Crystal record: Cu2NiSiSe2Te2 (C2)

Cu2NiSiSe2Te2 was modelled from Cu2ZnSiSe2Te2 (C2) by replacing Zn by Ni.

How was it computed?
We optimised the atoms and lattice with plane-wave r2SCAN in our DFT code, keeping the symmetry. We then ran the hybrid HSE06 (our DFT code) on the result. For comparison we relaxed it with PBEsol (our DFT code).

Computing times, on virtual CPUs of a shared AMD EPYC server
Method | k-points | One run
r2SCAN (our DFT code) | 7×7×7 | 3.8 min on 1 CPU
r2SCAN (GPAW) | 7×7×7 | not given
PBEsol (our DFT code) | 7×7×7 | 2.2 min on 1 CPU
mBEEF (VASP) | 7×7×7 | not given
r2SCAN+rVV10 (our DFT code) | 7×7×7 | 2.9 min on 1 CPU
HSE06 (our DFT code) | 7×7×7 | 5.1 min on 12 CPUs
PBEsol+DMFT (w2dynamics) | 6×6×6 | not given
One run is the wall time to compute the 8-atom cell from scratch, at fixed geometry with those k-points, plus any analysis of its bands, orbitals and charges, which differs between methods. DMFT's k-points and times are for primitive cells, which can have fewer atoms, and one run covers its bands and all the iterations of its loop.

The properties listed below are for a state with no moment on Ni. HSE06 tends to make a metal's bands too wide and its moments too large, so a GGA is often nearer to measurement. The density of states is a broadened average over interpolated bands, and can be 20% or more from the value at the Fermi level itself.

Where are the atoms?
The crystal is monoclinic (C2). Its primitive cell in JSON:
{"lattice_angstrom": [[6.2669, -2.8228, 0.0051], [6.2669, 2.8228, 0.0051], [-2.4647, 0.0, 5.0771]], "species": ["Si", "Cu", "Cu", "Ni", "Se", "Se", "Te", "Te"], "fractional": [[0.9757, 0.0243, 0.5], [0.246, 0.2534, 0.2775], [0.7466, 0.754, 0.7225], [0.5207, 0.4793, 0.0], [0.8632, 0.3764, 0.3701], [0.6236, 0.1368, 0.6299], [0.3757, 0.8739, 0.8817], [0.1261, 0.6243, 0.1183]]}

What is known of its stability?
At 0 K, the machine-learned potential PET-OMat-S finds no imaginary vibration in a supercell of 64 atoms.

What does the calculation predict?
Property | Method and value
Formation energy (eV/atom) | r2SCAN gives −0.185, PBEsol gives −0.130
Volume per atom (Å³) | r2SCAN gives 22.46, PBEsol gives 21.94
Density of states at E_F (states/eV per atom) | r2SCAN gives 0.72, HSE06 gives 0.37, PBEsol gives 0.68

It has no band gap in r2SCAN. It has none in HSE06 either. Dynamical mean-field theory (PBEsol+DMFT in w2dynamics; U = 8.5 eV and J = 0.93 eV on Ni d; a static U of 3 eV on Se p and 2 eV on Te p) describes the paramagnet at 600 K. Such results depend on U and J, and some true Mott insulators stay metals. The paramagnet is a Fermi liquid. It has a mass enhancement of 1.7 and no large unscreened d moment.